Relaxed structures: In2Ga3N5

In In2Ga3N5, every N atom was replaced by P, As or Sb. Each began in the structure of In2Ga3N5, and the atoms and the lattice relaxed within its symmetry.

In2Ga3P5 (R3m), relaxed in LDA (CP2K):
{"group": "R3m", "cell": {"a": 3.94, "c": 48.524}, "sites": [["Ga", "3a", 0, 0, 0.0001], ["Ga", "3a", 0, 0, 0.3967], ["Ga", "3a", 0, 0, 0.6033], ["In", "3a", 0, 0, 0.2028], ["In", "3a", 0, 0, 0.7979], ["P", "3a", 0, 0, 0.0483], ["P", "3a", 0, 0, 0.2548], ["P", "3a", 0, 0, 0.4448], ["P", "3a", 0, 0, 0.6516], ["P", "3a", 0, 0, 0.8496]]}

In2Ga3As5 (R3m), relaxed in r2SCAN (VASP):
{"group": "R3m", "cell": {"a": 4.133, "c": 50.812}, "sites": [["As", "3a", 0, 0, 0.1504], ["As", "3a", 0, 0, 0.3485], ["As", "3a", 0, 0, 0.5548], ["As", "3a", 0, 0, 0.7455], ["As", "3a", 0, 0, 0.9515], ["Ga", "3a", 0, 0, 0.3969], ["Ga", "3a", 0, 0, 0.603], ["Ga", "3a", 0, 0, 0.9999], ["In", "3a", 0, 0, 0.2021], ["In", "3a", 0, 0, 0.7975]]}

In2Ga3As5 (R3m), relaxed in LDA (CP2K):
{"group": "R3m", "cell": {"a": 4.095, "c": 50.346}, "sites": [["As", "3a", 0, 0, 0.1503], ["As", "3a", 0, 0, 0.3485], ["As", "3a", 0, 0, 0.5548], ["As", "3a", 0, 0, 0.7454], ["As", "3a", 0, 0, 0.9515], ["Ga", "3a", 0, 0, 0.397], ["Ga", "3a", 0, 0, 0.6031], ["Ga", "3a", 0, 0, 0], ["In", "3a", 0, 0, 0.202], ["In", "3a", 0, 0, 0.7974]]}

In2Ga3Sb5 (R3m), relaxed in LDA (CP2K):
{"group": "R3m", "cell": {"a": 4.4, "c": 53.976}, "sites": [["Ga", "3a", 0, 0, 0.3971], ["Ga", "3a", 0, 0, 0.6027], ["Ga", "3a", 0, 0, 0.9999], ["In", "3a", 0, 0, 0.2025], ["In", "3a", 0, 0, 0.7983], ["Sb", "3a", 0, 0, 0.0486], ["Sb", "3a", 0, 0, 0.2541], ["Sb", "3a", 0, 0, 0.4457], ["Sb", "3a", 0, 0, 0.6514], ["Sb", "3a", 0, 0, 0.8498]]}
